Relaxed structures: RbBr

Films of RbBr with (110) faces were cut to different thicknesses. Each has the bulk's composition, and bare surfaces. The in-plane lattice was held at the bulk's, and all atoms relaxed.

The (110) surface of RbBr (Pm-3m), 8.6 Å film, relaxed in PBEsol (Quantum ESPRESSO):
6
Lattice="4.0716 0 0 0 5.7581 0 0 0 18.7601" pbc="T T F"
Br 2.036 0 6.51
Rb 0 2.879 6.571
Rb 0 0 9.38
Br 2.036 2.879 9.38
Rb 0 2.879 12.19
Br 2.036 0 12.25

The (110) surface of RbBr (Pm-3m), 8.6 Å film, relaxed in LDA (GPAW):
6
Lattice="3.9705 0 0 0 5.6151 0 0 0 18.7601" pbc="T T F"
Br 1.985 0 6.576
Rb 0 2.808 6.629
Rb 0 0 9.38
Br 1.985 2.808 9.38
Rb 0 2.808 12.131
Br 1.985 0 12.184

The (110) surface of RbBr (Pm-3m), 11.5 Å film, relaxed in PBEsol (Quantum ESPRESSO):
8
Lattice="4.0716 0 0 0 5.7581 0 0 0 21.6402" pbc="T T F"
Br 2.036 0 6.508
Rb 0 2.879 6.577
Rb 0 0 9.358
Br 2.036 2.879 9.382
Br 2.036 0 12.258
Rb 0 2.879 12.282
Rb 0 0 15.064
Br 2.036 2.879 15.132

The (110) surface of RbBr (Pm-3m), 11.5 Å film, relaxed in LDA (GPAW):
8
Lattice="3.9705 0 0 0 5.6151 0 0 0 21.6402" pbc="T T F"
Br 1.985 0 6.607
Rb 0 2.808 6.668
Rb 0 0 9.396
Br 1.985 2.808 9.418
Br 1.985 0 12.222
Rb 0 2.808 12.244
Rb 0 0 14.972
Br 1.985 2.808 15.033

The (110) surface of RbBr (Pm-3m), 14.4 Å film, relaxed in PBEsol (Quantum ESPRESSO):
10
Lattice="4.0716 0 0 0 5.7581 0 0 0 24.5202" pbc="T T F"
Br 2.036 0 6.51
Rb 0 2.879 6.577
Rb 0 0 9.366
Br 2.036 2.879 9.383
Br 2.036 0 12.26
Rb 0 2.879 12.26
Br 2.036 2.879 15.138
Rb 0 0 15.154
Rb 0 2.879 17.943
Br 2.036 0 18.01

The (110) surface of RbBr (Pm-3m), 14.4 Å film, relaxed in LDA (GPAW):
10
Lattice="3.9705 0 0 0 5.6151 0 0 0 24.5202" pbc="T T F"
Br 1.985 0 6.645
Rb 0 2.808 6.704
Rb 0 0 9.438
Br 1.985 2.808 9.453
Br 1.985 0 12.26
Rb 0 2.808 12.26
Rb 0 0 15.083
Br 1.985 2.808 15.068
Rb 0 2.808 17.817
Br 1.985 0 17.875

The (110) surface of RbBr (Pm-3m), 17.3 Å film, relaxed in PBEsol (Quantum ESPRESSO):
12
Lattice="4.0716 0 0 0 5.7581 0 0 0 27.4003" pbc="T T F"
Br 2.036 0 6.508
Rb 0 2.879 6.575
Rb 0 0 9.362
Br 2.036 2.879 9.382
Br 2.036 0 12.258
Rb 0 2.879 12.265
Rb 0 0 15.135
Br 2.036 2.879 15.142
Br 2.036 0 18.019
Rb 0 2.879 18.038
Rb 0 0 20.825
Br 2.036 2.879 20.893

The (110) surface of RbBr (Pm-3m), 17.3 Å film, relaxed in LDA (GPAW):
12
Lattice="3.9705 0 0 0 5.6151 0 0 0 27.4003" pbc="T T F"
Br 1.985 0 6.681
Rb 0 2.808 6.74
Rb 0 0 9.473
Br 1.985 2.808 9.49
Br 1.985 0 12.294
Rb 0 2.808 12.3
Rb 0 0 15.101
Br 1.985 2.808 15.107
Br 1.985 0 17.911
Rb 0 2.808 17.927
Rb 0 0 20.66
Br 1.985 2.808 20.719

The (110) surface of RbBr (Pm-3m), 17.3 Å film, relaxed in r2SCAN (VASP):
12
Lattice="4.1296 0 0 0 5.8401 0 0 0 27.4003" pbc="T T F"
Br 2.065 0 6.4
Rb 0 2.92 6.469
Rb 0 0 9.3
Br 2.065 2.92 9.32
Br 2.065 0 12.238
Rb 0 2.92 12.245
Rb 0 0 15.155
Br 2.065 2.92 15.162
Br 2.065 0 18.08
Rb 0 2.92 18.101
Rb 0 0 20.931
Br 2.065 2.92 21.001
